Relaxed structures: CdZnTe2

Films of CdZnTe2 with (11-20) faces were cut to different thicknesses. Each has the bulk's composition, and bare surfaces. The in-plane lattice was held at the bulk's, and all atoms relaxed.

The (11-20) surface of CdZnTe2 (P3m1), 4.4 Å film, relaxed in LDA (CP2K):
8
Lattice="7.278 0 0 0 7.6018 0 0 0 15.2107" pbc="T T F"
Te 1.154 3.865 6.148
Te 4.583 6.282 6.406
Zn 3.466 4.117 7.212
Cd 7.16 6.008 7.315
Cd 7.16 2.207 7.895
Zn 3.466 0.316 7.999
Te 4.583 2.481 8.805
Te 1.154 0.064 9.063

The (11-20) surface of CdZnTe2 (P3m1), 6.6 Å film, relaxed in LDA (CP2K):
12
Lattice="7.278 0 0 0 7.6018 0 0 0 17.4213" pbc="T T F"
Te 1.085 3.627 6.25
Te 4.472 6.447 6.437
Cd 7.107 5.941 6.951
Zn 3.432 4.2 7.071
Te 1.124 0.048 8.711
Te 4.57 2.52 8.711
Cd 0.139 2.698 8.711
Zn 3.786 7.518 8.711
Zn 3.432 4.2 10.351
Cd 7.107 5.941 10.47
Te 4.472 6.447 10.984
Te 1.085 3.627 11.171

The (11-20) surface of CdZnTe2 (P3m1), 8.8 Å film, relaxed in LDA (CP2K):
16
Lattice="7.278 0 0 0 7.6018 0 0 0 19.632" pbc="T T F"
Te 1.076 3.679 6.141
Te 4.467 6.411 6.506
Zn 3.373 4.187 7.125
Cd 7.088 5.902 7.088
Cd 0.073 2.634 8.503
Te 4.537 2.522 8.732
Zn 3.74 7.567 8.707
Te 1.094 0.039 8.795
Te 1.094 3.84 10.837
Zn 3.74 3.766 10.925
Te 4.537 6.323 10.9
Cd 0.073 6.435 11.128
Zn 3.373 0.386 12.507
Cd 7.088 2.101 12.544
Te 4.467 2.61 13.126
Te 1.076 7.48 13.491
